Hexagonal HfAgZn from first principles

The starting structure is a calculated one from the Alexandria database (agm002360551).

Method
We optimised the atoms and lattice with plane-wave PBEsol, keeping the symmetry. We then ran the hybrid HSE06 on the result. For comparison we relaxed it with the machine-learned potential MACE-MPA-0 and r2SCAN.

Computing times, on virtual CPUs of a shared AMD EPYC server
Method | k-points | One run
PBEsol | 5×5×11 | 47 s on 1 CPU
r2SCAN | 5×5×11 | 40 s on 1 CPU
HSE06 | 5×5×10 | 69 s on 8 CPUs
HSE12s | 5×5×10 | 70 s on 8 CPUs
MACE-MPA-0 | n/a | under 1 s on 1 CPU
One run is the wall time to compute the 9-atom cell from scratch, at fixed geometry with those k-points, plus any analysis of its bands, orbitals and charges, which differs between methods.

HSE06 tends to make a metal's bands too wide and its moments too large, so a GGA is often nearer to measurement. The density of states is a broadened average over interpolated bands, and can be 20% or more from the value at the Fermi level itself.

Structure
The crystal is hexagonal (P-62m). Its primitive cell in extended XYZ format, in Å:
9
Lattice="7.7433 0 0 -3.8717 6.7059 0 0 0 2.9543" pbc="T T T"
Zn -1.149 1.991 1.477
Zn 2.298 0 1.477
Zn 2.722 4.715 1.477
Ag 0 0 0
Ag 3.872 2.235 1.477
Ag 0 4.471 1.477
Hf -2.444 4.233 0
Hf 4.887 0 0
Hf 1.428 2.473 0

Stability
At 0 K, PBEsol finds no imaginary vibration at the zone centre.

Properties
Property | PBEsol | HSE06 | MACE-MPA-0 | r2SCAN
Formation energy (eV/atom) | −0.101 | n/a | −0.082 | −0.051
Volume per atom (Å³) | 17.04 | n/a | 17.91 | 17.46
Bulk modulus (GPa) | 123 | n/a | 111 | 118
Density of states at E_F (states/eV per atom) | 0.47 | 0.38 | n/a | 0.50
Shear modulus (GPa) | 49 | n/a | 42 | 43
Debye temperature from elasticity (K) | 268 | n/a | 250 | 252
Highest phonon at Γ (cm⁻¹) | 188 | n/a | 177 | 185

It has no band gap in PBEsol. It has none in HSE06 or HSE12s either.